K4Ni7Ge2 (R-3m)

The starting structure is that of K4Au7Ge2 (R-3m), with Au replaced by Ni.

Method
VASP relaxed the atoms and the lattice in PBE, with PBE PAW potentials (K_sv, Ni_pv, Ge_d), a 520 eV cutoff, Gaussian smearing of 0.1 eV and 5×5×5 k-points along the computed cell's own vectors. The spins are collinear and spin–orbit coupling is left out, so no moment has an orbital part. An atom's moment is the part within a sphere round it, so the atoms' moments needn't add up to the cell's. In a test, such moments on V to Ni lay typically 0.2 to 0.4 μB from measured ordered moments. In a test, a search of spin orders like the one below ended with antiparallel spins for three in four known antiferromagnets, and with parallel ones for seven in eight ferromagnets.

Computing times, on virtual CPUs of a shared server
Method | k-points | Work | Runs | Total CPU time
PBE (VASP) | 5×5×5 | 1 cell of 13 atoms, relaxed | 6 | 15 h
A total includes any relaxation, mostly from another method's geometry, and further runs for band edges, spin states, other properties or references, whose cells and meshes can differ.

The PBE formation energy is against the pure elements, each relaxed by the same method, and has no fitted corrections. In a test on known compounds, such values lay typically 0.05 eV per atom from measured enthalpies, and over 0.18 in one case of ten.

Structure
The crystal is trigonal (R-3m). Its 13-atom cell in POSCAR format:
K4Ni7Ge2
1.0
2.8802 4.9886 0
-2.8802 4.9886 0
0 -3.3258 9.1533
K Ni Ge
4 7 2
Direct
0.6865 0.6865 0.0596
0.3135 0.3135 0.9404
0.8134 0.8134 0.4401
0.1866 0.1866 0.5599
0 0 0
0.2102 0.2102 0.2237
0.2102 0.8034 0.2237
0.8034 0.2102 0.2237
0.1966 0.7898 0.7763
0.7898 0.7898 0.7763
0.7898 0.1966 0.7763
0.5476 0.5476 0.6429
0.4524 0.4524 0.3571

Spin moments in μB, in the same order of atoms:
PBE: 0.00 0.00 0.00 0.00 0.58 0.25 0.25 0.25 0.25 0.25 0.25 −0.01 −0.01

Results
Property | Method and value
Net spin moment of the 13-atom cell | PBE gives 1.93 μB
Formation energy | PBE gives 0.253 eV/atom
Volume | PBE gives 20.23 Å³ per atom

In PBE the state given has parallel spins, and no gap or one of under 0.1 eV. Its spins started with sizes of 1.5 μB on Ni. The crystal was first relaxed from a start with parallel spins, and two other patterns of signs were then tried at that geometry. The first state is the one given. The nearest other had antiparallel spins that cancel, and lay within 1 meV per atom of Ni of it, above or below. So small a difference leaves the true order open. The relaxation kept the symmetry of the atoms and their starting spins. Any distortions of under 0.02 Å were then averaged out.

As the formation energy is positive, the crystal is unstable against its elements in this method.